Computed properties of P7Br3 (C2/m)

This crystal was derived from As7Br3 (C2/m; itself made from Bi2Se3 by substitution) by replacing As by P.

How was it computed?
We optimised the atoms and lattice with plane-wave PBE+D3(BJ), keeping the symmetry.

Computing times, on virtual CPUs of a shared Intel Xeon (Granite Rapids) server
Method | k-points | One run
PBE+D3(BJ) | 9×9×5 | 3 min on 1 CPU
One run is the wall time to compute the 10-atom cell from scratch, at fixed geometry with those k-points, plus any analysis of its bands, orbitals and charges, which differs between methods.

An atom moved by 1.1 Å as the cell relaxed, so its bonds may not be those that it was built with. The cell's proportions changed by 29% as it relaxed. A machine-learned potential finds that this structure, once disturbed, distorts and gains at least 278 meV per atom. The density of states is a broadened average over interpolated bands, and can be 20% or more from the value at the Fermi level itself. The formation energy's elemental references include the Br2 molecule and orthorhombic P.

Where are the atoms?
The crystal is monoclinic (C2/m). Its primitive cell in JSON:
{"lattice_angstrom": [[11.0589, -1.6372, 0.1227], [11.0589, 1.6372, 0.1227], [-0.8719, 0.0, 6.372]], "species": ["P", "P", "P", "P", "P", "P", "P", "Br", "Br", "Br"], "fractional": [[0.0, 0.0, 0.0], [0.1315, 0.1315, 0.2714], [0.5585, 0.5585, 0.1855], [0.8733, 0.8733, 0.3995], [0.8685, 0.8685, 0.7286], [0.1267, 0.1267, 0.6005], [0.4415, 0.4415, 0.8145], [0.2874, 0.2874, 0.2672], [0.5, 0.5, 0.5], [0.7126, 0.7126, 0.7328]]}

What does the calculation predict?
Method | Formation energy (eV/atom) | Volume per atom (Å³) | Density of states at E_F (states/eV per atom)
PBE+D3(BJ) | 0.200 | 23.11 | 0.42

It has no band gap in PBE+D3(BJ), and the states at the Fermi level are mainly P p and Br p.

What is known of its stability?
In PBE+D3(BJ) it is unstable against its elements.